Relaxed structures: Pd5Al3

In Pd5Al3, one Pd atom in 20 (next to 5 Al and 7 Pd) was replaced by Pt or Au. All runs used one cell of 32 atoms, in which the atoms and the lattice relaxed.

Pt substituting for Pd (next to 5 Al and 7 Pd) in Pd5Al3 (Pbam), 1 in 20, relaxed in r2SCAN:
32
Lattice="-5.3795 0.0033 4.0377 5.3795 -0.0033 4.0377 -0.0065 10.5373 0" pbc="T T T"
Pd 1.691 1.106 2.015
Al -0.875 1.503 2.004
Al 1.781 3.77 2.009
Pd -1.034 4.156 2.022
Pd 1.004 6.387 2.017
Al -1.815 6.771 2.02
Al 0.882 9.036 2.025
Pd -1.676 9.423 2.014
Pd 0.009 0.002 4.038
Al 2.708 0.01 4.038
Pd -2.187 2.445 4.038
Pd 3.171 2.472 4.038
Pt -4.888 2.811 4.038
Pd 0.495 2.815 4.038
Al -5.375 5.256 4.038
Pd -2.675 5.289 4.038
Al -0.002 5.267 4.038
Pd 2.679 5.287 4.038
Pd -0.517 7.718 4.038
Pd 4.856 7.694 4.038
Pd -3.211 8.097 4.038
Pd 2.17 8.1 4.038
Pd -5.348 10.502 4.038
Al -2.666 10.531 4.038
Pd 1.691 1.106 6.06
Al -0.875 1.503 6.071
Al 1.781 3.77 6.066
Pd -1.034 4.156 6.053
Pd 1.004 6.387 6.058
Al -1.815 6.771 6.055
Al 0.882 9.036 6.05
Pd -1.676 9.423 6.061

Pt substituting for Pd (next to 5 Al and 7 Pd) in Pd5Al3 (Pbam), 1 in 20, relaxed in PBEsol:
32
Lattice="-5.3621 -0.0002 4.0087 5.3621 0.0002 4.0087 0.0005 10.5158 0" pbc="T T T"
Pd 1.673 1.108 2.001
Al -0.889 1.501 1.994
Al 1.77 3.761 1.998
Pd -1.032 4.145 2.007
Pd 1.017 6.375 2.003
Al -1.792 6.761 2.006
Al 0.895 9.013 2.01
Pd -1.657 9.402 2
Al 2.699 0.014 4.009
Pd -2.215 2.463 4.009
Pd 3.127 2.491 4.009
Pt -4.906 2.778 4.009
Pd 0.458 2.785 4.009
Al -5.349 5.242 4.009
Pd -2.659 5.278 4.009
Al 0.006 5.253 4.009
Pd 2.683 5.282 4.009
Pd -0.479 7.719 4.009
Pd 4.878 7.701 4.009
Pd -3.164 8.062 4.009
Pd 2.2 8.068 4.009
Pd -5.324 10.476 4.009
Al -2.652 10.512 4.009
Pd 0.012 10.511 4.009
Pd 1.673 1.108 6.017
Al -0.889 1.501 6.023
Al 1.77 3.761 6.02
Pd -1.032 4.145 6.011
Pd 1.017 6.375 6.014
Al -1.792 6.761 6.012
Al 0.895 9.013 6.008
Pd -1.657 9.402 6.017

Pt substituting for Pd (next to 5 Al and 7 Pd) in Pd5Al3 (Pbam), 1 in 20, relaxed in HSE06:
32
Lattice="-5.3919 -0.0025 4.0313 5.3919 0.0025 4.0313 0.0049 10.5354 0" pbc="T T T"
Pd 1.701 1.098 2.011
Al -0.837 1.525 2.002
Al 1.831 3.748 2.005
Pd -1.018 4.165 2.016
Pd 1.006 6.378 2.015
Al -1.851 6.789 2.016
Al 0.852 9.014 2.021
Pd -1.68 9.429 2.011
Pd 0.003 0.007 4.031
Al 2.71 0.013 4.031
Pd -2.16 2.419 4.031
Pd 3.214 2.451 4.031
Pt -4.868 2.821 4.031
Pd 0.53 2.838 4.031
Al -5.378 5.251 4.031
Pd -2.675 5.28 4.031
Al 0.003 5.268 4.031
Pd 2.689 5.285 4.031
Pd -0.536 7.698 4.031
Pd 4.849 7.679 4.031
Pd -3.236 8.112 4.031
Pd 2.157 8.124 4.031
Pd -5.353 10.497 4.031
Al -2.664 10.525 4.031
Pd -1.018 4.165 6.046
Pd 1.006 6.378 6.048
Al -1.851 6.789 6.046
Al 0.852 9.014 6.042
Pd 1.701 1.098 6.052
Al -0.837 1.525 6.061
Al 1.831 3.748 6.058
Pd -1.68 9.429 6.052

Au substituting for Pd (next to 5 Al and 7 Pd) in Pd5Al3 (Pbam), 1 in 20, relaxed in r2SCAN:
32
Lattice="-5.3811 -0.017 4.0563 5.3811 0.017 4.0563 0.0333 10.5457 0" pbc="T T T"
Pd 1.676 1.11 2.036
Pd -0.969 4.166 2.025
Pd 1.042 6.393 2.03
Al -1.78 6.77 2.033
Al 0.902 9.046 2.027
Pd -1.66 9.417 2.03
Al -0.926 1.465 2.066
Al 1.852 3.805 2.075
Al -2.683 -0.003 4.056
Al 2.694 0.012 4.056
Pd -2.195 2.475 4.056
Pd 3.186 2.467 4.056
Au -4.889 2.752 4.056
Pd 0.495 2.796 4.056
Al -5.327 5.288 4.056
Pd -2.633 5.301 4.056
Al 0.055 5.26 4.056
Pd 2.758 5.33 4.056
Pd -0.506 7.701 4.056
Pd 4.872 7.734 4.056
Pd -3.199 8.105 4.056
Pd 2.179 8.126 4.056
Pd 0.039 10.513 4.056
Pd 5.41 10.528 4.056
Al -0.926 1.465 6.047
Al 1.852 3.805 6.038
Pd 1.676 1.11 6.077
Pd -0.969 4.166 6.087
Pd 1.042 6.393 6.082
Al -1.78 6.77 6.079
Al 0.902 9.046 6.085
Pd -1.66 9.417 6.082

Au substituting for Pd (next to 5 Al and 7 Pd) in Pd5Al3 (Pbam), 1 in 20, relaxed in PBEsol:
32
Lattice="-5.3632 -0.0122 4.0286 5.3632 0.0122 4.0286 0.0238 10.5205 0" pbc="T T T"
Pd 1.663 1.107 2.022
Pd -0.978 4.155 2.012
Pd 1.04 6.377 2.017
Al -1.773 6.763 2.019
Al 0.9 9.016 2.013
Pd -1.654 9.398 2.017
Al -0.932 1.468 2.057
Al 1.83 3.79 2.06
Al -2.671 0.004 4.029
Al 2.692 0.013 4.029
Pd -2.23 2.5 4.029
Pd 3.137 2.484 4.029
Au -4.911 2.728 4.029
Pd 0.454 2.764 4.029
Al 0.052 5.244 4.029
Al -5.311 5.275 4.029
Pd -2.625 5.297 4.029
Pd 2.748 5.319 4.029
Pd -0.484 7.696 4.029
Pd 4.877 7.724 4.029
Pd -3.167 8.074 4.029
Pd 2.194 8.089 4.029
Pd -5.337 10.469 4.029
Pd 0.04 10.478 4.029
Pd 1.663 1.107 6.035
Al -0.932 1.468 6
Al 1.83 3.79 5.997
Pd -0.978 4.155 6.046
Pd 1.04 6.377 6.04
Al -1.773 6.763 6.038
Al 0.9 9.016 6.045
Pd -1.654 9.398 6.04

Au substituting for Pd (next to 5 Al and 7 Pd) in Pd5Al3 (Pbam), 1 in 20, relaxed in HSE06:
32
Lattice="-5.3907 -0.0209 4.056 5.3907 0.0209 4.056 0.041 10.5389 0" pbc="T T T"
Pd 1.685 1.1 2.034
Pd -0.954 4.175 2.02
Pd 1.04 6.38 2.031
Al -1.817 6.785 2.034
Al 0.871 9.019 2.027
Pd -1.666 9.422 2.031
Al -0.888 1.485 2.069
Al 1.903 3.782 2.081
Al -2.694 -0.01 4.056
Al 2.692 0.012 4.056
Pd -2.163 2.441 4.056
Pd 3.234 2.436 4.056
Au -4.859 2.763 4.056
Pd 0.536 2.824 4.056
Al -5.336 5.29 4.056
Pd -2.642 5.281 4.056
Al 0.052 5.262 4.056
Pd 2.76 5.323 4.056
Pd -0.526 7.68 4.056
Pd 4.858 7.717 4.056
Pd -3.224 8.115 4.056
Pd 2.162 8.144 4.056
Pd 0.038 10.516 4.056
Pd 5.42 10.53 4.056
Al -0.888 1.485 6.043
Al 1.903 3.782 6.031
Pd 1.685 1.1 6.078
Pd -0.954 4.175 6.092
Pd 1.04 6.38 6.081
Al -1.817 6.785 6.077
Al 0.871 9.019 6.085
Pd -1.666 9.422 6.081
